Computed properties of BaCaHf2O6 (P4/mmm)

BaCaHf2O6 was built from SrCaTi2O6 (P4/mmm; itself made from SrTiO3 by substitution) by replacing Ti by Hf, then replacing Sr by Ba.

Structure relaxed by PBE in the program Quantum ESPRESSO. Also run on that structure: the hybrid B3LYP (our DFT code). Relaxed separately: the machine-learned potential MACE-MPA-0 and r2SCAN (our DFT code).

Computing times, on virtual CPUs of a shared Intel Xeon (Granite Rapids) server
Method | k-points | One run
PBE (Quantum ESPRESSO) | 5×5×7 | not given
r2SCAN (our DFT code) | 5×5×7 | 38 s on 1 CPU
B3LYP (our DFT code) | 3×3×4 | 2.6 min on 1 CPU
MACE-MPA-0 | n/a | under 1 s on 1 CPU
One run is the wall time to compute the 10-atom cell from scratch, at fixed geometry with those k-points, plus any analysis of its bands, orbitals and charges, which differs between methods.

A machine-learned potential finds that this structure, once disturbed, distorts and gains at least 35 meV per atom.

The crystal is tetragonal (P4/mmm). Its primitive cell in POSCAR format:
BaCaHf2O6
1.0
5.8877 0 0
0 5.8877 0
0 0 4.1579
O Ca Hf Ba
6 1 2 1
Direct
0.7544 0.2456 0.5
0.7544 0.7544 0.5
0.5 0 0
0.2456 0.7544 0.5
0.2456 0.2456 0.5
0 0.5 0
0 0 0
0.5 0 0.5
0 0.5 0.5
0.5 0.5 0

Hf has 6 O at 2.08 Å.

At 0 K, PBE finds it unstable, with imaginary vibration at the zone centre (down to 139i cm⁻¹).

Property | Method and value
Band gap (eV) | PBE gives 3.71, B3LYP gives 5.54, r2SCAN gives 4.24
Formation energy (eV/atom) | PBE gives −3.296, MACE-MPA-0 gives −3.461, r2SCAN gives −3.561
Volume per atom (Å³) | PBE gives 14.41, MACE-MPA-0 gives 14.33, r2SCAN gives 14.09
Harmonic-mean electron mass (m_e) | r2SCAN gives 0.498
Highest TO phonon at Γ (cm⁻¹) | PBE gives 799, MACE-MPA-0 gives 790, r2SCAN gives 831

In PBE the gap is indirect; the valence edge is mainly O p; the conduction edge is mainly Hf d.